Relaxed structures: CaSnZnO3

In CaSnZnO3, every Ca atom was replaced by Cu or Cd. Each began in the structure of CaSnZnO3, and the atoms and the lattice relaxed within its symmetry.

CaSnZnO3 (P4mm), unstable to distortion according to a learned potential, relaxed in LDA (SIESTA):
{"group": "P4mm", "cell": {"a": 3.878, "c": 11.493}, "sites": [["Ca", "1b", 0.5, 0.5, 0.6159], ["Ca", "1b", 0.5, 0.5, 0.8841], ["O", "2c", 0, 0.5, 0.32], ["O", "2c", 0, 0.5, 0.7139], ["O", "2c", 0, 0.5, 0.9811], ["Sn", "1a", 0, 0, 0.0666], ["Sn", "1a", 0, 0, 0.4071], ["Zn", "1a", 0, 0, 0.7381], ["Zn", "1b", 0.5, 0.5, 0.2584]]}

CuSnZnO3 (P4mm), unstable to distortion according to a learned potential, relaxed in LDA (SIESTA) (doubtful: it relaxed to a cell whose proportions differ from the given one's by over 8%):
{"group": "P4mm", "cell": {"a": 3.811, "c": 10.736}, "sites": [["Cu", "1b", 0.5, 0.5, 0.6566], ["Cu", "1b", 0.5, 0.5, 0.9122], ["O", "2c", 0, 0.5, 0.3292], ["O", "2c", 0, 0.5, 0.6796], ["O", "2c", 0, 0.5, 0.9488], ["Sn", "1a", 0, 0, 0.0608], ["Sn", "1a", 0, 0, 0.4368], ["Zn", "1a", 0, 0, 0.7386], ["Zn", "1b", 0.5, 0.5, 0.2801]]}

CdSnZnO3 (P4mm), unstable to distortion according to a learned potential, relaxed in LDA (SIESTA):
{"group": "P4mm", "cell": {"a": 3.866, "c": 11.318}, "sites": [["Cd", "1b", 0.5, 0.5, 0.6124], ["Cd", "1b", 0.5, 0.5, 0.8769], ["O", "2c", 0, 0.5, 0.3253], ["O", "2c", 0, 0.5, 0.7088], ["O", "2c", 0, 0.5, 0.973], ["Sn", "1a", 0, 0, 0.0641], ["Sn", "1a", 0, 0, 0.4186], ["Zn", "1a", 0, 0, 0.7444], ["Zn", "1b", 0.5, 0.5, 0.2694]]}
